Relaxed structures: SnGeSi4N8

One point defect at a time was put into SnGeSi4N8: N vacancy (site 2 of 8); N vacancy (site 3 of 8). The perfect cell has 28 atoms. Its lattice was held, and the atoms relaxed.

SnGeSi4N8 (Pm), relaxed in PBE (VASP):
{"group": "Pm", "cell": {"a": 7.946, "b": 3.039, "c": 7.974, "beta": 119.85}, "sites": [["Ge", "1b", 0.7537, 0.5, 0.1675], ["N", "1a", 0.3372, 0, 0.273], ["N", "1a", 0.3549, 0, 0.6964], ["N", "1a", 0.7049, 0, 0.0212], ["N", "1a", 0.9694, 0, 0.6735], ["N", "1b", 0.0061, 0.5, 0.348], ["N", "1b", 0.2976, 0.5, 0.9639], ["N", "1b", 0.6602, 0.5, 0.339], ["N", "1b", 0.6705, 0.5, 0.6993], ["Si", "1a", 0.2305, 0, 0.827], ["Si", "1a", 0.6014, 0, 0.7717], ["Si", "1b", 0.4076, 0.5, 0.218], ["Si", "1b", 0.8254, 0.5, 0.5936], ["Sn", "1a", 0.1806, 0, 0.4081]]}

A neutral N vacancy (site 2 of 8) in SnGeSi4N8 (Pm), 28-atom cell, relaxed in PBE (VASP):
27
Lattice="0 -6.0782 0 7.9735 0 -0.0186 3.9706 3.0391 6.8827" pbc="T T T"
N 5.664 -2.991 0.078
N 5.664 -0.048 0.078
N 3.68 -4.559 0.829
Si 5.457 -4.559 0.918
Si 5.513 -1.52 1.092
Ge 2.223 -1.52 1.627
N 1.322 -3.093 2.069
N 1.322 0.054 2.069
Ge 2.486 -4.559 2.178
N 6.77 -4.559 2.2
N 4.03 -1.52 2.15
N 6.883 -1.52 2.235
Si 7.674 -3.058 2.744
Si 7.674 0.019 2.744
Si 4.062 -1.52 3.915
Si 4.035 1.52 4.169
N 4.805 -3.042 4.377
N 4.805 0.002 4.377
N 8.025 -3.067 4.459
N 8.025 0.028 4.459
N 10.438 -1.52 4.684
N 10.41 1.52 4.819
Si 9.604 -3.032 5.194
Si 9.604 -0.007 5.194
Sn 6.43 -2.848 5.755
Sn 6.43 -0.191 5.755
N 6.159 1.52 6.715

A neutral N vacancy (site 3 of 8) in SnGeSi4N8 (Pm), 28-atom cell, spin-polarized, relaxed in PBE (VASP):
27
Lattice="0 -6.0782 0 7.9735 0 -0.0186 3.9706 3.0391 6.8827" pbc="T T T"
N 5.506 -3.039 0.219
N 5.496 0 0.209
Si 5.476 -4.552 1.204
Si 5.476 -1.526 1.204
Ge 2.328 -4.547 1.643
Ge 2.328 -1.531 1.643
N 1.403 -3.039 2.118
N 1.398 0 2.085
N 4.084 -4.59 2.339
N 6.927 -4.557 2.258
N 4.084 -1.488 2.339
N 6.927 -1.522 2.258
Si 7.782 -3.039 2.763
Si 7.781 0 2.755
Si 4.138 -1.585 4.083
Si 4.138 1.585 4.083
N 8.164 -3.039 4.457
N 7.999 0 4.471
N 4.89 -3.039 4.569
N 10.512 -1.487 4.841
N 10.512 1.487 4.841
Si 9.695 -3.039 5.293
Si 9.563 0 5.289
Sn 6.043 0 5.354
Sn 6.584 -3.039 5.704
N 6.587 -1.392 6.759
N 6.587 1.392 6.759
